Relaxed structures: Al4C3

In Al4C3, one Al atom in 16 (site 1 of 2) was replaced by Ag or Te. All runs used one cell of 28 atoms, in which the atoms and the lattice relaxed.

Al4C3 (R-3m), relaxed in SG4 (VASP):
{"group": "R-3m", "cell": {"a": 3.331, "c": 24.933}, "sites": [["Al", "6c", 0, 0, 0.1299], ["Al", "6c", 0, 0, 0.2935], ["C", "3a", 0, 0, 0], ["C", "6c", 0, 0, 0.2166]]}

Ag substituting for Al (site 1 of 2) in Al4C3 (R-3m), 1 in 16, spin-polarized, relaxed in r2SCAN (VASP):
{"group": "R3m", "cell": {"a": 6.695, "c": 25.334}, "sites": [["Ag", "3a", 0, 0, 0.1227], ["Al", "3a", 0, 0, 0.2962], ["Al", "3a", 0, 0, 0.7069], ["Al", "3a", 0, 0, 0.8734], ["Al", "9b", 0.0033, 0.5017, 0.2931], ["Al", "9b", 0.0062, 0.5031, 0.87], ["Al", "9b", 0.1673, 0.3345, 0.0387], ["Al", "9b", 0.1706, 0.3412, 0.4662], ["C", "3a", 0, 0, 0.2219], ["C", "3a", 0, 0, 0.7832], ["C", "3a", 0, 0, 0.9977], ["C", "9b", 0.0008, 0.5004, 0.2166], ["C", "9b", 0.1686, 0.3371, 0.3333], ["C", "9b", 0.1815, 0.363, 0.1147]]}

Ag substituting for Al (site 1 of 2) in Al4C3 (R-3m), 1 in 16, spin-polarized, relaxed in PBEsol (VASP):
{"group": "R3m", "cell": {"a": 6.696, "c": 25.384}, "sites": [["Ag", "3a", 0, 0, 0.8764], ["Al", "3a", 0, 0, 0.1264], ["Al", "3a", 0, 0, 0.2932], ["Al", "3a", 0, 0, 0.7036], ["Al", "9b", 0.0078, 0.5039, 0.8674], ["Al", "9b", 0.1668, 0.3337, 0.628], ["Al", "9b", 0.1687, 0.3373, 0.0404], ["Al", "9b", 0.1698, 0.3396, 0.4633], ["C", "3a", 0, 0, 0.0025], ["C", "3a", 0, 0, 0.2168], ["C", "3a", 0, 0, 0.7781], ["C", "9b", 0.0039, 0.5019, 0], ["C", "9b", 0.0267, 0.5134, 0.2185], ["C", "9b", 0.1672, 0.3344, 0.1169]]}

Te substituting for Al (site 1 of 2) in Al4C3 (R-3m), 1 in 16, relaxed in r2SCAN (VASP):
28
Lattice="-3.4778 5.8226 0.137 -3.3036 -5.7221 0 -0.2337 3.9496 8.6179" pbc="T T T"
C -4.977 -2.87 0.069
C -3.31 0.018 0.069
Al -5.032 1.023 1.009
Al -3.404 3.841 1.009
Al -3.34 -1.89 1.067
Al -2.119 1.22 1.251
Te -3.805 6.008 2.92
C -3.428 -1.839 3.003
C -5.15 1.114 3.02
C -3.542 3.898 3.02
C -2.173 1.251 3.226
Al -3.612 0 3.609
Al -5.254 3.03 3.569
Al -1.809 3.122 3.609
Al -5.263 1.038 5.428
Al -1.868 1.075 5.361
Al -3.533 4.034 5.428
Al -3.389 -1.861 5.646
C -3.551 0.085 5.708
C -5.168 2.981 5.671
C -1.852 3.027 5.708
C -3.658 5.923 5.834
Al -5.133 2.96 7.647
Al -3.543 0.07 7.676
Al -1.835 3.028 7.676
Al -3.604 5.892 7.713
C -6.729 3.881 8.436
C -5.361 6.906 8.741

Te substituting for Al (site 1 of 2) in Al4C3 (R-3m), 1 in 16, relaxed in PBEsol (VASP):
28
Lattice="-3.4801 5.8283 0.1314 -3.3074 -5.7286 0 -0.2264 3.9497 8.6148" pbc="T T T"
C -4.987 -2.871 0.063
C -3.317 0.021 0.063
Al -5.044 1.009 1.013
Al -3.399 3.859 1.013
Al -3.332 -1.899 1.069
Al -2.104 1.211 1.231
Te -3.812 6.016 2.935
C -3.417 -1.849 3.01
C -5.153 1.106 3.026
C -3.537 3.905 3.026
C -2.185 1.258 3.216
Al -3.613 -0.006 3.599
Al -5.241 3.023 3.556
Al -1.804 3.127 3.599
Al -5.263 1.032 5.419
Al -1.879 1.081 5.367
Al -3.528 4.036 5.419
Al -3.38 -1.871 5.62
C -3.553 0.077 5.705
C -5.161 2.976 5.661
C -1.846 3.033 5.705
C -3.668 5.933 5.804
Al -5.127 2.957 7.638
Al -3.55 0.059 7.678
Al -1.829 3.04 7.678
Al -3.622 5.907 7.696
C -6.729 3.881 8.451
C -5.351 6.905 8.735

Te substituting for Al (site 1 of 2) in Al4C3 (R-3m), 1 in 16, relaxed in SG4 (VASP):
28
Lattice="-3.4715 5.8139 0.1276 -3.2992 -5.7144 0 -0.2216 3.9375 8.5866" pbc="T T T"
Al -5.031 1.003 1.01
Al -3.387 3.85 1.01
Al -3.32 -1.896 1.064
Al -2.093 1.205 1.218
Te -3.803 6.002 2.928
C -3.402 -1.849 2.999
C -5.142 1.097 3.021
C -3.525 3.9 3.021
C -2.179 1.255 3.204
Al -5.223 3.012 3.541
Al -3.601 -0.011 3.585
Al -1.794 3.119 3.585
Al -5.247 1.026 5.396
Al -1.877 1.08 5.353
Al -3.515 4.025 5.396
Al -3.365 -1.87 5.605
C -5.142 2.965 5.639
C -3.542 0.073 5.686
C -1.838 3.026 5.686
C -3.66 5.919 5.771
Al -5.108 2.946 7.609
Al -3.541 0.058 7.654
Al -1.823 3.033 7.654
Al -3.615 5.893 7.662
C -6.712 3.872 8.422
C -5.199 1.075 8.646
C -3.534 3.96 8.646
C -5.333 6.885 8.705
